Crystal record: Li2TiTeO6 (R3)

This crystal was derived from Li2ZrTeO6 (R3) by replacing Zr by Ti.

Structure relaxed by r2SCAN in the program VASP. Also run on that structure: the hybrid HSE06 (VASP). Relaxed separately: PBEsol (ABINIT).

Computing times, on virtual CPUs of a shared Intel Xeon server
Method | k-points | One run
r2SCAN (VASP) | 6×6×6 | not given
PBEsol (ABINIT) | 6×6×6 | 2.9 min on 16 CPUs
revTPSS (VASP) | 6×6×6 | not given
HSE06 (VASP) | 4×4×4 | not given
One run is the wall time to compute the 10-atom cell from scratch, at fixed geometry with those k-points, plus any analysis of its bands, orbitals and charges, which differs between methods.

Spin-orbit coupling is left out of the properties listed below, though the crystal holds Te.

The crystal is trigonal (R3). Its primitive cell in POSCAR format:
Li2TiTeO6
1.0
2.5226 1.4564 4.4612
-2.5226 1.4564 4.4612
0 -2.9129 4.4612
Li O Ti Te
2 6 1 1
Direct
0.2796 0.2796 0.2796
0.7891 0.7891 0.7891
0.2314 0.6169 0.8656
0.3708 0.1242 0.7263
0.7263 0.3708 0.1242
0.1242 0.7263 0.3708
0.6169 0.8656 0.2314
0.8656 0.2314 0.6169
0.0009 0.0009 0.0009
0.4971 0.4971 0.4971

Li has 6 O at 1.98 to 2.29 Å; Ti has 6 O at 1.91 to 2.02 Å; Te has 6 O at 1.89 to 1.94 Å.

Property | r2SCAN | HSE06 | PBEsol
Band gap (eV) | 2.94 | 3.97 | 2.31
Formation energy (eV/atom) | −2.251 | n/a | −2.030
Volume per atom (Å³) | 9.83 | n/a | 9.92
Harmonic-mean electron mass (m_e) | 0.973 | n/a | 0.947

In r2SCAN the gap is indirect; the valence edge is mainly O p; the conduction edge is mainly Ti d and O p.

At 0 K, the machine-learned potential MACE-MPA-0+D3(BJ) finds no imaginary vibration in a supercell of 80 atoms.